Crystal record: KCo3F10 (Pma2)

The starting structure is that of RbIn3F10 (Pmma), with In replaced by Co, and Rb replaced by K.

VASP relaxed the atoms and the lattice in PBE+U, with PBE PAW potentials (F, K_sv, Co), a 520 eV cutoff, Gaussian smearing of 0.05 eV, U = 3.32 eV on Co d and 3×3×4 k-points along the computed cell's own vectors. r2SCAN was run once at that geometry, with no U, from the same starting spins. The spins are collinear and spin–orbit coupling is left out, so no moment has an orbital part. An atom's moment is the part within a sphere round it, so the atoms' moments needn't add up to the cell's. In a test, such moments on V to Ni lay typically 0.2 to 0.4 μB from measured ordered moments. In a test, a search of spin orders like the one below ended with antiparallel spins for three in four known antiferromagnets, and with parallel ones for seven in eight ferromagnets.

Computing times, on virtual CPUs of a shared server
Method | k-points | Work | Runs | Total CPU time
PBE+U (VASP) | 3×3×4 | 1 cell of 28 atoms, relaxed | 16 | 41 h
r2SCAN (VASP) | 3×3×4 | 1 cell of 28 atoms, fixed geometry | 1 | 11 h
A total includes any relaxation, mostly from another method's geometry, and further runs for band edges, spin states, other properties or references, whose cells and meshes can differ.

A machine-learned potential finds that the relaxed structure, once disturbed, distorts and gains about 58 meV per atom or more. The relaxed crystal lies within 0.1 Å of the higher symmetry Pmma. In a test of crystals so near a higher symmetry, about one in twenty had stopped over 1 meV per atom short of its minimum. The PBE+U formation energy is against the pure elements, each relaxed by the same method but with no U on Co. It includes the fitted corrections of Wang et al. (2021) that the Materials Project uses: −0.462 eV for each F and −1.638 eV for each Co. In a test on known compounds, such values lay typically 0.05 eV per atom from measured enthalpies, and over 0.18 in one case of ten. It doesn't show whether the crystal is stable against other compounds.

Property | Method and value
Net spin moment of the 28-atom cell | PBE+U gives 0.00 μB, r2SCAN gives 0.00 μB
Formation energy | PBE+U gives −2.292 eV/atom
Volume | PBE+U gives 12.56 Å³ per atom

In PBE+U the state given has antiparallel spins that cancel, and a gap at the computed k-points. Its spins started with sizes of 4 μB on Co. The crystal was first relaxed from a start with parallel spins, and two other patterns of signs were then tried at that geometry. The lower lay 106 meV per atom of Co below the first state, so it was relaxed in its turn and is the one given. The first had parallel spins, with a net moment of 24.00 μB for this cell. An order that wasn't tried may lie lower. The relaxation kept the symmetry of the atoms and their starting spins. Any distortions of under 0.02 Å were then averaged out. The crystal started in the space group Pmma and ended in Pma2. That change may belong to this one state at 0 K, and need not be seen in a sample.

The crystal is orthorhombic (Pma2). Its 28-atom cell in fractional coordinates:
a, b, c = 7.575, 7.203, 6.446 Å; α, β, γ = 90°, 90°, 90°
F 0.0507 0.1968 0.1897
F 0.452 0.8052 0.1926
F 0.9493 0.1968 0.8103
F 0.548 0.8052 0.8074
F 0.4493 0.1968 0.1897
F 0.048 0.8052 0.1926
F 0.5507 0.1968 0.8103
F 0.952 0.8052 0.8074
F 0 0.0015 0.5
F 0.5 0.0015 0.5
F 0.75 0.9986 0.0765
F 0.25 0.9986 0.9235
F 0.9766 0.4996 0.6735
F 0.5234 0.4996 0.6735
F 0.0234 0.4996 0.3265
F 0.4766 0.4996 0.3265
F 0.75 0.7247 0.438
F 0.75 0.2763 0.4363
F 0.25 0.7247 0.562
F 0.25 0.2763 0.5637
K 0.75 0.4974 0.0176
K 0.25 0.4974 0.9824
Co 0.5 0.2667 0.5
Co 0 0.7321 0.5
Co 0.5 0.9996 0
Co 0 0.9996 0
Co 0 0.2667 0.5
Co 0.5 0.7321 0.5

Spin moments in μB, in the same order of atoms:
PBE+U: −0.16 0.05 −0.16 0.05 0.16 −0.05 0.16 −0.05 −0.02 0.02 0.00 0.00 0.00 0.00 0.00 0.00 0.00 0.00 0.00 0.00 0.00 0.00 3.21 3.19 3.23 −3.23 −3.21 −3.19
r2SCAN: −0.18 0.05 −0.18 0.05 0.18 −0.05 0.18 −0.05 −0.02 0.02 0.00 0.00 0.00 0.00 0.00 0.00 0.00 0.00 0.00 0.00 0.00 0.00 3.17 3.14 3.19 −3.19 −3.17 −3.14